Relaxed structures: Mg5Rh4In

One point defect at a time was put into Mg5Rh4In: Mg vacancy (site 1 of 3); In vacancy; Mg interstitial. The perfect cell has 40 atoms. Its lattice was held, and the atoms relaxed.

Mg5Rh4In (P4/mmm), relaxed in PBEsol:
{"group": "P4/mmm", "cell": {"a": 3.129, "c": 16.368}, "sites": [["In", "1d", 0.5, 0.5, 0.5], ["Mg", "1a", 0, 0, 0], ["Mg", "2g", 0, 0, 0.1849], ["Mg", "2g", 0, 0, 0.3664], ["Rh", "2h", 0.5, 0.5, 0.0924], ["Rh", "2h", 0.5, 0.5, 0.2791]]}

A neutral Mg vacancy (site 1 of 3) in Mg5Rh4In (P4/mmm), 40-atom cell, relaxed in r2SCAN:
{"group": "I4/mmm", "cell": {"a": 6.28, "c": 32.739}, "sites": [["In", "8f", 0.25, 0.25, 0.25], ["Mg", "2b", 0, 0, 0.5], ["Mg", "4c", 0, 0.5, 0], ["Mg", "4e", 0, 0, 0.0921], ["Mg", "4e", 0, 0, 0.182], ["Mg", "4e", 0, 0, 0.3184], ["Mg", "4e", 0, 0, 0.4112], ["Mg", "8g", 0, 0.5, 0.0909], ["Mg", "8g", 0, 0.5, 0.1818], ["Rh", "16m", 0.239, 0.239, 0.0435], ["Rh", "16m", 0.2494, 0.2494, 0.3618]]}

A neutral Mg vacancy (site 1 of 3) in Mg5Rh4In (P4/mmm), 40-atom cell, relaxed in PBEsol:
{"group": "I4/mmm", "cell": {"a": 6.258, "c": 32.736}, "sites": [["In", "8f", 0.25, 0.25, 0.25], ["Mg", "2b", 0, 0, 0.5], ["Mg", "4c", 0, 0.5, 0], ["Mg", "4e", 0, 0, 0.0926], ["Mg", "4e", 0, 0, 0.1818], ["Mg", "4e", 0, 0, 0.3183], ["Mg", "4e", 0, 0, 0.4119], ["Mg", "8g", 0, 0.5, 0.0906], ["Mg", "8g", 0, 0.5, 0.1817], ["Rh", "16m", 0.2356, 0.2356, 0.043], ["Rh", "16m", 0.2485, 0.2485, 0.3621]]}

A neutral In vacancy in Mg5Rh4In (P4/mmm), 40-atom cell, relaxed in r2SCAN:
{"group": "I4/mmm", "cell": {"a": 6.28, "c": 32.739}, "sites": [["In", "2a", 0, 0, 0], ["In", "4c", 0, 0.5, 0], ["Mg", "8f", 0.25, 0.25, 0.25], ["Mg", "16m", 0.2455, 0.2455, 0.4341], ["Mg", "16m", 0.2487, 0.2487, 0.1571], ["Rh", "4e", 0, 0, 0.1088], ["Rh", "4e", 0, 0, 0.2035], ["Rh", "4e", 0, 0, 0.296], ["Rh", "4e", 0, 0, 0.3887], ["Rh", "8g", 0, 0.5, 0.1093], ["Rh", "8g", 0, 0.5, 0.2036]]}

A neutral In vacancy in Mg5Rh4In (P4/mmm), 40-atom cell, relaxed in PBEsol:
{"group": "I4/mmm", "cell": {"a": 6.258, "c": 32.736}, "sites": [["In", "2a", 0, 0, 0], ["In", "4c", 0, 0.5, 0], ["Mg", "8f", 0.25, 0.25, 0.25], ["Mg", "16m", 0.2453, 0.2453, 0.4341], ["Mg", "16m", 0.2485, 0.2485, 0.1572], ["Rh", "4e", 0, 0, 0.109], ["Rh", "4e", 0, 0, 0.2037], ["Rh", "4e", 0, 0, 0.2961], ["Rh", "4e", 0, 0, 0.3882], ["Rh", "8g", 0, 0.5, 0.1096], ["Rh", "8g", 0, 0.5, 0.2037]]}

A neutral Mg interstitial in Mg5Rh4In (P4/mmm), 40-atom cell, relaxed in r2SCAN:
41
Lattice="0 6.2802 0 -6.2802 0 0 3.1401 3.1401 16.3694" pbc="T T T"
Mg -6.276 3.144 0
Mg -3.145 3.141 0.001
Mg -6.279 6.275 0.001
Mg -3.142 6.278 -0.001
Rh -1.524 1.616 1.44
Rh -4.679 1.594 1.476
Rh -1.546 4.741 1.476
Rh -4.664 4.756 1.484
Mg -3.057 3.168 2.945
Mg 0.057 3.197 2.915
Mg -3.008 6.413 2.935
Mg 0.028 6.363 2.945
Rh -4.519 4.902 4.33
Rh -4.603 1.629 4.478
Rh -1.511 4.818 4.478
Rh -1.451 1.689 4.571
Mg 0.319 3.459 5.63
Mg -3.152 3.326 5.841
Mg 0.186 6.269 5.841
Mg -3.041 6.379 5.961
Mg -1.109 2.031 7.046
In -1.603 4.68 8.199
In 1.53 4.671 8.207
In 1.54 7.817 8.199
In -1.954 7.466 9.19
Mg -0.091 3.05 10.433
Mg -3.325 3.137 10.539
Mg -0.003 6.096 10.539
Mg -3.431 5.99 10.694
Rh -1.691 7.729 11.829
Rh -1.637 4.599 11.918
Rh 1.459 7.783 11.918
Rh 1.399 4.539 12.024
Mg -0.119 3.021 13.436
Mg -3.178 3.057 13.432
Mg -0.083 6.243 13.432
Mg -3.201 6.219 13.45
Rh -1.6 4.677 14.9
Rh 1.526 4.666 14.891
Rh -1.614 7.806 14.91
Rh 1.537 7.82 14.9

A neutral Mg interstitial in Mg5Rh4In (P4/mmm), 40-atom cell, relaxed in PBEsol:
41
Lattice="0 6.2575 0 -6.2575 0 0 3.1288 3.1288 16.368" pbc="T T T"
Mg -6.252 3.134 0
Mg -3.134 3.13 0.001
Mg -6.256 6.252 0.001
Mg -3.131 6.256 -0.001
Rh -1.518 1.611 1.433
Rh -4.667 1.586 1.472
Rh -4.648 4.738 1.485
Rh -1.543 4.719 1.472
Mg -3.05 3.149 2.94
Mg 0.054 3.183 2.914
Mg 0.02 6.337 2.94
Mg -2.996 6.39 2.924
Rh -4.503 4.883 4.317
Rh -4.592 1.61 4.464
Rh -1.519 4.794 4.464
Rh -1.451 1.678 4.566
Mg 0.312 3.44 5.626
Mg -3.151 3.305 5.84
Mg 0.177 6.236 5.84
Mg -3.038 6.348 5.962
Mg -1.114 2.015 7.044
In -1.598 4.664 8.204
In 1.527 4.656 8.202
In 1.535 7.788 8.204
In -1.939 7.448 9.2
Mg -0.081 3.048 10.434
Mg -3.307 3.139 10.538
Mg 0.01 6.079 10.538
Mg -3.415 5.971 10.694
Rh -1.679 7.707 11.83
Rh -1.62 4.589 11.926
Rh 1.461 7.766 11.926
Rh 1.396 4.525 12.04
Mg -3.159 3.05 13.435
Mg -0.118 3.01 13.444
Mg -3.186 6.2 13.449
Mg -0.079 6.227 13.435
Rh -1.592 4.664 14.9
Rh 1.523 4.652 14.89
Rh -1.608 7.778 14.913
Rh 1.535 7.794 14.9
